Relaxed structures: Ba3Al2Sn2

In Ba3Al2Sn2, every Sn atom was replaced by Si, In or Pb. Each began in the structure of Ba3Al2Sn2, and the atoms and the lattice relaxed within its symmetry.

Ba3Al2Sn2 (Immm), relaxed in vdW-DF-C09 (SIESTA):
{"group": "Immm", "cell": {"a": 4.585, "b": 5.138, "c": 20.581}, "sites": [["Al", "4j", 0, 0.5, 0.0622], ["Ba", "2b", 0, 0.5, 0.5], ["Ba", "4i", 0, 0, 0.1834], ["Sn", "4i", 0, 0, 0.3622]]}

Ba3Al2Si2 (Immm), relaxed in vdW-DF-C09 (SIESTA):
{"group": "Immm", "cell": {"a": 4.286, "b": 5.009, "c": 19.842}, "sites": [["Al", "4j", 0, 0.5, 0.0658], ["Ba", "2b", 0, 0.5, 0.5], ["Ba", "4i", 0, 0, 0.1864], ["Si", "4i", 0, 0, 0.3645]]}

Ba3Al2In2 (Immm), relaxed in PBEsol (Quantum ESPRESSO):
{"group": "Immm", "cell": {"a": 4.7, "b": 5.127, "c": 20.701}, "sites": [["Al", "4j", 0, 0.5, 0.0632], ["Ba", "2b", 0, 0.5, 0.5], ["Ba", "4i", 0, 0, 0.1835], ["In", "4i", 0, 0, 0.3679]]}

Ba3Al2In2 (Immm), relaxed in vdW-DF-C09 (SIESTA):
{"group": "Immm", "cell": {"a": 4.716, "b": 5.039, "c": 20.812}, "sites": [["Al", "4j", 0, 0.5, 0.0632], ["Ba", "2b", 0, 0.5, 0.5], ["Ba", "4i", 0, 0, 0.1848], ["In", "4i", 0, 0, 0.3662]]}

Ba3Al2Pb2 (Immm), relaxed in PBEsol (Quantum ESPRESSO):
{"group": "Immm", "cell": {"a": 4.642, "b": 5.19, "c": 20.704}, "sites": [["Al", "4j", 0, 0.5, 0.0614], ["Ba", "2b", 0, 0.5, 0.5], ["Ba", "4i", 0, 0, 0.1816], ["Pb", "4i", 0, 0, 0.3618]]}

Ba3Al2Pb2 (Immm), relaxed in vdW-DF-C09 (SIESTA):
{"group": "Immm", "cell": {"a": 4.652, "b": 5.162, "c": 20.695}, "sites": [["Al", "4j", 0, 0.5, 0.0617], ["Ba", "2b", 0, 0.5, 0.5], ["Ba", "4i", 0, 0, 0.1821], ["Pb", "4i", 0, 0, 0.3599]]}

Ba3Al2Pb2 (Immm), held on the lattice of Ba3Al2Sn2, relaxed in r2SCAN (VASP):
{"group": "Immm", "cell": {"a": 4.612, "b": 5.279, "c": 20.706}, "sites": [["Al", "4j", 0, 0.5, 0.0611], ["Ba", "2b", 0, 0.5, 0.5], ["Ba", "4i", 0, 0, 0.1815], ["Pb", "4i", 0, 0, 0.3619]]}

Ba3Al2Pb2 (Immm), held on the lattice of Ba3Al2Sn2, relaxed in PBEsol (Quantum ESPRESSO):
{"group": "Immm", "cell": {"a": 4.57, "b": 5.157, "c": 20.563}, "sites": [["Al", "4j", 0, 0.5, 0.0615], ["Ba", "2b", 0, 0.5, 0.5], ["Ba", "4i", 0, 0, 0.1825], ["Pb", "4i", 0, 0, 0.3613]]}

Ba3Al2Pb2 (Immm), held on the lattice of Ba3Al2Sn2, relaxed in vdW-DF-C09 (SIESTA):
{"group": "Immm", "cell": {"a": 4.585, "b": 5.138, "c": 20.58}, "sites": [["Al", "4j", 0, 0.5, 0.0617], ["Ba", "2b", 0, 0.5, 0.5], ["Ba", "4i", 0, 0, 0.1827], ["Pb", "4i", 0, 0, 0.3595]]}
